Relaxed structures: Mo2Co3Al

Hydrostatic pressure was applied to Mo2Co3Al. The atoms and the lattice relaxed at each pressure.

Mo2Co3Al (Cmmm), relaxed in vdW-DF2 (VASP):
{"group": "Cmmm", "cell": {"a": 4.309, "b": 13.376, "c": 2.778}, "sites": [["Al", "2a", 0, 0, 0], ["Co", "2c", 0, 0.5, 0.5], ["Co", "4j", 0, 0.1449, 0.5], ["Mo", "4i", 0, 0.3187, 0]]}

Mo2Co3Al (Cmmm), at 2 GPa, relaxed in r2SCAN (VASP):
{"group": "Cmmm", "cell": {"a": 4.188, "b": 12.976, "c": 2.694}, "sites": [["Al", "2a", 0, 0, 0], ["Co", "2c", 0, 0.5, 0.5], ["Co", "4j", 0, 0.1457, 0.5], ["Mo", "4i", 0, 0.32, 0]]}

Mo2Co3Al (Cmmm), at 2 GPa, relaxed in PBEsol (VASP):
{"group": "Cmmm", "cell": {"a": 4.172, "b": 12.906, "c": 2.689}, "sites": [["Al", "2a", 0, 0, 0], ["Co", "2c", 0, 0.5, 0.5], ["Co", "4j", 0, 0.1466, 0.5], ["Mo", "4i", 0, 0.3199, 0]]}

Mo2Co3Al (Cmmm), at 2 GPa, relaxed in vdW-DF2 (VASP):
{"group": "Cmmm", "cell": {"a": 4.295, "b": 13.325, "c": 2.769}, "sites": [["Al", "2a", 0, 0, 0], ["Co", "2c", 0, 0.5, 0.5], ["Co", "4j", 0, 0.1449, 0.5], ["Mo", "4i", 0, 0.3189, 0]]}

Mo2Co3Al (Cmmm), at 4 GPa, relaxed in r2SCAN (VASP):
{"group": "Cmmm", "cell": {"a": 4.177, "b": 12.939, "c": 2.688}, "sites": [["Al", "2a", 0, 0, 0], ["Co", "2c", 0, 0.5, 0.5], ["Co", "4j", 0, 0.1457, 0.5], ["Mo", "4i", 0, 0.32, 0]]}

Mo2Co3Al (Cmmm), at 4 GPa, relaxed in PBEsol (VASP):
{"group": "Cmmm", "cell": {"a": 4.161, "b": 12.869, "c": 2.683}, "sites": [["Al", "2a", 0, 0, 0], ["Co", "2c", 0, 0.5, 0.5], ["Co", "4j", 0, 0.1466, 0.5], ["Mo", "4i", 0, 0.32, 0]]}

Mo2Co3Al (Cmmm), at 4 GPa, relaxed in vdW-DF2 (VASP):
{"group": "Cmmm", "cell": {"a": 4.281, "b": 13.275, "c": 2.761}, "sites": [["Al", "2a", 0, 0, 0], ["Co", "2c", 0, 0.5, 0.5], ["Co", "4j", 0, 0.1449, 0.5], ["Mo", "4i", 0, 0.3191, 0]]}

Mo2Co3Al (Cmmm), at 6 GPa, relaxed in r2SCAN (VASP):
{"group": "Cmmm", "cell": {"a": 4.167, "b": 12.904, "c": 2.682}, "sites": [["Al", "2a", 0, 0, 0], ["Co", "2c", 0, 0.5, 0.5], ["Co", "4j", 0, 0.1456, 0.5], ["Mo", "4i", 0, 0.3201, 0]]}

Mo2Co3Al (Cmmm), at 6 GPa, relaxed in PBEsol (VASP):
{"group": "Cmmm", "cell": {"a": 4.151, "b": 12.834, "c": 2.677}, "sites": [["Al", "2a", 0, 0, 0], ["Co", "2c", 0, 0.5, 0.5], ["Co", "4j", 0, 0.1465, 0.5], ["Mo", "4i", 0, 0.32, 0]]}

Mo2Co3Al (Cmmm), at 6 GPa, relaxed in vdW-DF2 (VASP):
{"group": "Cmmm", "cell": {"a": 4.269, "b": 13.231, "c": 2.753}, "sites": [["Al", "2a", 0, 0, 0], ["Co", "2c", 0, 0.5, 0.5], ["Co", "4j", 0, 0.1448, 0.5], ["Mo", "4i", 0, 0.3192, 0]]}
